Orthorhombic Ca4NiCo3 from first principles

Ca4NiCo3 was modelled from Ca4NiCu3 (Pmm2) by replacing Cu by Co.

We optimised the atoms and lattice with plane-wave PBEsol in VASP, keeping the symmetry. We then ran r2SCAN (VASP) on the result. For comparison we relaxed it with the machine-learned potential PET-OMat-S.

Computing times, on virtual CPUs of a shared Intel Xeon server
Method | k-points | One run
PBEsol (VASP) | 9×9×4 | 3.2 min on 12 CPUs
r2SCAN (VASP) | 9×9×4 | 12 min on 12 CPUs
PET-OMat-S | n/a | under 1 s on 1 CPU
One run is the wall time to compute the 8-atom cell from scratch, at fixed geometry with those k-points, plus any analysis of its bands, orbitals and charges, which differs between methods.

The density of states is a broadened average over interpolated bands, and can be 20% or more from the value at the Fermi level itself. The spins were started parallel, and another order may lie lower.

Property | Method and value
Formation energy (eV/atom) | PBEsol gives 0.137, PET-OMat-S gives 0.099
Spin moment per atom (μB) | PBEsol gives 0.32, r2SCAN gives 0.49
Volume per atom (Å³) | PBEsol gives 21.21, PET-OMat-S gives 22.25
Bulk modulus (GPa) | PET-OMat-S gives 42
Density of states at E_F (states/eV per atom) | PBEsol gives 0.93, r2SCAN gives 0.70

It has no band gap in PBEsol. r2SCAN-L in the program VASP has no result, as it failed a test of convergence.

At 0 K, PET-OMat-S finds no imaginary vibration in a supercell of 32 atoms. In PBEsol it is unstable against its elements.

The crystal is orthorhombic (Pmm2). Its primitive cell in JSON:
{"lattice_angstrom": [[4.2893, 0.0, 0.0], [0.0, 3.9386, 0.0], [0.0, 0.0, 10.0451]], "species": ["Ca", "Ca", "Ca", "Ca", "Ni", "Co", "Co", "Co"], "fractional": [[0.0, 0.0, 0.0062], [0.0, 0.5, 0.292], [0.5, 0.0, 0.5046], [0.5, 0.5, 0.7929], [0.0, 0.0, 0.6958], [0.0, 0.5, 0.6057], [0.5, 0.0, 0.1936], [0.5, 0.5, 0.1038]]}